Relaxed structures: Ba4ZnIn2

In Ba4ZnIn2, one Zn atom in 4 was replaced by Mg or Ga. All runs used one cell of 28 atoms, in which the atoms and the lattice relaxed.

Ba4ZnIn2 (I4/mmm), relaxed in r2SCAN+SOC (our DFT code):
{"group": "I4/mmm", "cell": {"a": 8.479, "c": 8.244}, "sites": [["Ba", "8f", 0.25, 0.25, 0.25], ["In", "4c", 0, 0.5, 0], ["Zn", "2a", 0, 0, 0]]}

Ba4ZnIn2 (I4/mmm), relaxed in HSEsol (our DFT code):
{"group": "I4/mmm", "cell": {"a": 8.404, "c": 8.111}, "sites": [["Ba", "8f", 0.25, 0.25, 0.25], ["In", "4c", 0, 0.5, 0], ["Zn", "2a", 0, 0, 0]]}

Ba4ZnIn2 (I4/mmm), relaxed in rev-vdW-DF2 (CP2K):
{"group": "I4/mmm", "cell": {"a": 8.457, "c": 8.291}, "sites": [["Ba", "8f", 0.25, 0.25, 0.25], ["In", "4c", 0, 0.5, 0], ["Zn", "2a", 0, 0, 0]]}

Mg substituting for Zn in Ba4ZnIn2 (I4/mmm), 1 in 4, relaxed in r2SCAN (our DFT code):
{"group": "I4/mmm", "cell": {"a": 12.032, "c": 16.585}, "sites": [["Ba", "16n", 0, 0.2474, 0.3756], ["Ba", "16n", 0, 0.2593, 0.1274], ["In", "8f", 0.25, 0.25, 0.25], ["In", "8h", 0.2466, 0.2466, 0], ["Mg", "2a", 0, 0, 0], ["Zn", "2b", 0, 0, 0.5], ["Zn", "4d", 0, 0.5, 0.25]]}

Mg substituting for Zn in Ba4ZnIn2 (I4/mmm), 1 in 4, relaxed in PBEsol (our DFT code):
{"group": "I4/mmm", "cell": {"a": 11.77, "c": 16.272}, "sites": [["Ba", "16n", 0, 0.2472, 0.3757], ["Ba", "16n", 0, 0.2597, 0.1274], ["In", "8f", 0.25, 0.25, 0.25], ["In", "8h", 0.2467, 0.2467, 0], ["Mg", "2a", 0, 0, 0], ["Zn", "2b", 0, 0, 0.5], ["Zn", "4d", 0, 0.5, 0.25]]}

Mg substituting for Zn in Ba4ZnIn2 (I4/mmm), 1 in 4, relaxed in r2SCAN+SOC (our DFT code):
{"group": "I4/mmm", "cell": {"a": 12.027, "c": 16.591}, "sites": [["Ba", "16n", 0, 0.2474, 0.3756], ["Ba", "16n", 0, 0.2592, 0.1274], ["In", "8f", 0.25, 0.25, 0.25], ["In", "8h", 0.2466, 0.2466, 0], ["Mg", "2a", 0, 0, 0], ["Zn", "2b", 0, 0, 0.5], ["Zn", "4d", 0, 0.5, 0.25]]}

Mg substituting for Zn in Ba4ZnIn2 (I4/mmm), 1 in 4, relaxed in HSE06 (our DFT code):
{"group": "I4/mmm", "cell": {"a": 12.121, "c": 16.585}, "sites": [["Ba", "16n", 0, 0.248, 0.3753], ["Ba", "16n", 0, 0.2579, 0.1268], ["In", "8f", 0.25, 0.25, 0.25], ["In", "8h", 0.2472, 0.2472, 0], ["Mg", "2a", 0, 0, 0], ["Zn", "2b", 0, 0, 0.5], ["Zn", "4d", 0, 0.5, 0.25]]}

Mg substituting for Zn in Ba4ZnIn2 (I4/mmm), 1 in 4, relaxed in HSEsol (our DFT code):
{"group": "I4/mmm", "cell": {"a": 11.918, "c": 16.312}, "sites": [["Ba", "16n", 0, 0.2476, 0.3754], ["Ba", "16n", 0, 0.2591, 0.1269], ["In", "8f", 0.25, 0.25, 0.25], ["In", "8h", 0.247, 0.247, 0], ["Mg", "2a", 0, 0, 0], ["Zn", "2b", 0, 0, 0.5], ["Zn", "4d", 0, 0.5, 0.25]]}

Ga substituting for Zn in Ba4ZnIn2 (I4/mmm), 1 in 4, relaxed in r2SCAN (our DFT code):
{"group": "I4/mmm", "cell": {"a": 11.966, "c": 16.558}, "sites": [["Ba", "16n", 0, 0.2466, 0.1249], ["Ba", "16n", 0, 0.2501, 0.375], ["Ga", "2a", 0, 0, 0], ["In", "8f", 0.25, 0.25, 0.25], ["In", "8h", 0.2493, 0.2493, 0], ["Zn", "2b", 0, 0, 0.5], ["Zn", "4d", 0, 0.5, 0.25]]}

Ga substituting for Zn in Ba4ZnIn2 (I4/mmm), 1 in 4, relaxed in PBEsol (our DFT code):
{"group": "I4/mmm", "cell": {"a": 11.704, "c": 16.262}, "sites": [["Ba", "16n", 0, 0.2475, 0.1251], ["Ba", "16n", 0, 0.2499, 0.3751], ["Ga", "2a", 0, 0, 0], ["In", "8f", 0.25, 0.25, 0.25], ["In", "8h", 0.2489, 0.2489, 0], ["Zn", "2b", 0, 0, 0.5], ["Zn", "4d", 0, 0.5, 0.25]]}

Ga substituting for Zn in Ba4ZnIn2 (I4/mmm), 1 in 4, relaxed in r2SCAN+SOC (our DFT code):
{"group": "I4/mmm", "cell": {"a": 11.962, "c": 16.559}, "sites": [["Ba", "16n", 0, 0.2466, 0.1249], ["Ba", "16n", 0, 0.2502, 0.375], ["Ga", "2a", 0, 0, 0], ["In", "8f", 0.25, 0.25, 0.25], ["In", "8h", 0.2493, 0.2493, 0], ["Zn", "2b", 0, 0, 0.5], ["Zn", "4d", 0, 0.5, 0.25]]}

Ga substituting for Zn in Ba4ZnIn2 (I4/mmm), 1 in 4, relaxed in HSE06 (our DFT code):
{"group": "I4/mmm", "cell": {"a": 12.052, "c": 16.579}, "sites": [["Ba", "16n", 0, 0.2451, 0.1249], ["Ba", "16n", 0, 0.2497, 0.3749], ["Ga", "2a", 0, 0, 0], ["In", "8f", 0.25, 0.25, 0.25], ["In", "8h", 0.249, 0.249, 0], ["Zn", "2b", 0, 0, 0.5], ["Zn", "4d", 0, 0.5, 0.25]]}

Ga substituting for Zn in Ba4ZnIn2 (I4/mmm), 1 in 4, relaxed in HSEsol (our DFT code):
{"group": "I4/mmm", "cell": {"a": 11.844, "c": 16.315}, "sites": [["Ba", "16n", 0, 0.2458, 0.125], ["Ba", "16n", 0, 0.2497, 0.375], ["Ga", "2a", 0, 0, 0], ["In", "8f", 0.25, 0.25, 0.25], ["In", "8h", 0.2489, 0.2489, 0], ["Zn", "2b", 0, 0, 0.5], ["Zn", "4d", 0, 0.5, 0.25]]}

Ga substituting for Zn in Ba4ZnIn2 (I4/mmm), 1 in 4, relaxed in rev-vdW-DF2 (CP2K):
{"group": "I4/mmm", "cell": {"a": 11.938, "c": 16.641}, "sites": [["Ba", "16n", 0, 0.248, 0.125], ["Ba", "16n", 0, 0.25, 0.375], ["Ga", "2a", 0, 0, 0], ["In", "8f", 0.25, 0.25, 0.25], ["In", "8h", 0.2491, 0.2491, 0], ["Zn", "2b", 0, 0, 0.5], ["Zn", "4d", 0, 0.5, 0.25]]}
